Crystal record: Pb3GeSn2S2Se4 (Amm2)

This crystal was built from Pb2SnSSe2 (I4mm; itself made from PbSe by substitution) by replacing 25% of the Pb by Ge in an ordered pattern.

Our DFT code relaxed the cell in r2SCAN, with our DFT code's soft PAW datasets, plane waves to 500 eV, Gaussian smearing of 0.02 eV. That geometry also served for the hybrid HSE06 (VASP). A copy was also relaxed with PBEsol (our DFT code).

Computing times, on virtual CPUs of a shared AMD EPYC server
Method | k-points | One run
r2SCAN (our DFT code) | 4×4×4 | 1.7 min on 1 CPU
r2SCAN (VASP) | 4×4×4 | not given
PBEsol (our DFT code) | 4×4×4 | 45 s on 1 CPU
mBJ (VASP) | 4×4×4 | not given
HLE17 (VASP) | 4×4×4 | not given
B1WC (VASP) | 2×2×2 | not given
HSE06 (VASP) | 2×2×2 | not given
One run is the wall time to compute the 12-atom cell from scratch, at fixed geometry with those k-points, plus any analysis of its bands, orbitals and charges, which differs between methods.

A machine-learned potential finds that this structure, once disturbed, distorts and gains at least 6 meV per atom. Spin-orbit coupling is left out of the properties listed below, though the crystal holds Pb. The formation energy's elemental references include the S8 molecule.

Band gap (eV): r2SCAN gives 0.29, HSE06 gives 0.50, PBEsol gives 0.00
Formation energy (eV/atom): r2SCAN gives −0.485, PBEsol gives −0.442
Volume per atom (Å³): r2SCAN gives 27.21, PBEsol gives 25.90

The r2SCAN gap is so narrow that the bands may be crossed or inverted.

The polar vibrations of monochalcogenides of Ge, Sn or Pb are sensitive to the pseudopotential, the basis and, with a narrow gap or none, the k-mesh. Under one functional, two programs can differ on them by tens of cm⁻¹, and even on whether the cell is stable, so a difference between methods needn't come from the functional. At 0 K, PBEsol finds it unstable, with imaginary vibration at the zone centre (down to 90i cm⁻¹).

Orthorhombic, Amm2 (No. 38), with a = 5.992 Å, b = 5.991 Å, c = 18.191 Å
S 2a (0, 0, 0.8107), 2b (1/2, 0, 0.3325)
Se 2b (1/2, 0, 0.6624), 2a (0, 0, 0.1601), 2a (0, 0, 0.4966), 2b (1/2, 0, 0.9981)
Sn 2a (0, 0, 0.0091), 2b (1/2, 0, 0.5044)
Ge 2a (0, 0, 0.6794)
Pb 2b (1/2, 0, 0.1747), 2b (1/2, 0, 0.8343), 2a (0, 0, 0.3377)

Ge has 1 S at 2.39 and 4 Se at 3.01 to 3.02 Å.